Relaxed structures: RbI

In RbI, every Rb atom was replaced by Li, Na or K. Each began in the structure of RbI, and the atoms and the lattice relaxed within its symmetry.

RbI (Fm-3m), relaxed in r2SCAN+rVV10 (VASP):
{"group": "Fm-3m", "cell": {"a": 7.318}, "sites": [["I", "4b", 0, 0, 0.5], ["Rb", "4a", 0, 0, 0]]}

NaI (Fm-3m), relaxed in PBE+D3(BJ) (CP2K):
{"group": "Fm-3m", "cell": {"a": 6.397}, "sites": [["I", "4b", 0, 0, 0.5], ["Na", "4a", 0, 0, 0]]}

KI (Fm-3m), relaxed in LDA (VASP):
{"group": "Fm-3m", "cell": {"a": 6.83}, "sites": [["I", "4b", 0, 0, 0.5], ["K", "4a", 0, 0, 0]]}

KI (Fm-3m), relaxed in r2SCAN+rVV10 (VASP):
{"group": "Fm-3m", "cell": {"a": 7.016}, "sites": [["I", "4b", 0, 0, 0.5], ["K", "4a", 0, 0, 0]]}

KI (Fm-3m), relaxed in PBE+D3(BJ) (CP2K):
{"group": "Fm-3m", "cell": {"a": 6.991}, "sites": [["I", "4b", 0, 0, 0.5], ["K", "4a", 0, 0, 0]]}

KI (Fm-3m), held on the lattice of RbI, relaxed in PBEsol (Quantum ESPRESSO):
{"group": "Fm-3m", "cell": {"a": 7.293}, "sites": [["I", "4b", 0, 0, 0.5], ["K", "4a", 0, 0, 0]]}

KI (Fm-3m), held on the lattice of RbI, relaxed in LDA (VASP):
{"group": "Fm-3m", "cell": {"a": 7.118}, "sites": [["I", "4b", 0, 0, 0.5], ["K", "4a", 0, 0, 0]]}

KI (Fm-3m), held on the lattice of RbI, relaxed in PBE+D3(BJ) (CP2K):
{"group": "Fm-3m", "cell": {"a": 7.325}, "sites": [["I", "4b", 0, 0, 0.5], ["K", "4a", 0, 0, 0]]}
